Relaxed structures: SiC

A uniaxial stress strained SiC along [0001]. Positive strain is tensile. The atoms and the rest of the lattice relaxed, so that the only stress is the imposed one.

SiC (R3m), -1% uniaxial strain along [0001], relaxed in PBEsol (VASP):
{"group": "R3m", "cell": {"a": 3.084, "c": 52.365}, "sites": [["C", "3a", 0, 0, 0.0358], ["C", "3a", 0, 0, 0.2262], ["C", "3a", 0, 0, 0.3215], ["C", "3a", 0, 0, 0.4644], ["C", "3a", 0, 0, 0.6073], ["C", "3a", 0, 0, 0.75], ["C", "3a", 0, 0, 0.8453], ["Si", "3a", 0, 0, 0.1904], ["Si", "3a", 0, 0, 0.2857], ["Si", "3a", 0, 0, 0.4285], ["Si", "3a", 0, 0, 0.5714], ["Si", "3a", 0, 0, 0.7142], ["Si", "3a", 0, 0, 0.8095], ["Si", "3a", 0, 0, 0.9999]]}
